Crystal record: TiNbAl2 (Cmmm)

This crystal was modelled from TiTaAl2 (Cmmm; itself made from TiAl by substitution) by replacing Ta by Nb.

Method
We optimised the atoms and lattice with plane-wave PBEsol in VASP, keeping the symmetry. For comparison we relaxed it with the machine-learned potential MACE-MPA-0.

Computing times, on virtual CPUs of a shared server
Method | k-points | One run
PBEsol (VASP) | 9×9×14 | 89 s on 1 CPU
MACE-MPA-0 | n/a | under 1 s on 1 CPU
One run is the wall time to compute the 4-atom cell from scratch, at fixed geometry with those k-points, plus any analysis of its bands, orbitals and charges, which differs between methods.

The plasma energy is the unscreened one, from the bands' slopes on the Fermi surface, which was sampled on a fine grid of its own, and not on the k-mesh. It is not the plasmon's energy, which is shifted by transitions between bands. Among metals that have been measured, Drude fits to optical data mostly come within 10% of such values for simple and noble metals. They are up to about 40% lower for transition metals and their compounds, and lower still for strongly correlated ones. The mean over directions is a root mean square. The product ρλ of resistivity and mean free path follows from the Fermi surface alone, which was sampled on a fine grid of its own, and not on the k-mesh. It assumes one mean free path λ for all electrons, and gives neither ρ nor λ by itself. The smaller it is, the less resistivity a thin film's or wire's surfaces add. As a guide to real films it is rough: among metals that have been measured, fits to resistivity against thickness match it for some, and are larger for most, at times tenfold. The mean over directions is a harmonic one.

Structure
The crystal is orthorhombic, Cmmm (No. 65), with a = 5.587 Å, b = 8.180 Å, c = 2.812 Å. Its sites are Al 4e (1/4, 1/4, 0); Ti 2d (0, 0, 1/2); Nb 2c (0, 1/2, 1/2).

Properties
Method | Formation energy (eV/atom) | Volume per atom (Å³) | Drude plasma energy (mean over directions), in eV | Resistivity times mean free path, ρλ (mean over directions), in 10⁻¹⁶ Ω m²
PBEsol | −0.366 | 16.06 | 4.96 | 10.4
MACE-MPA-0 | −0.374 | 16.47 | n/a | n/a

It has no band gap in PBEsol, and the states at the Fermi level are mainly Ti d and Nb d.

Stability
At 0 K, PBEsol finds no imaginary vibration at the zone centre.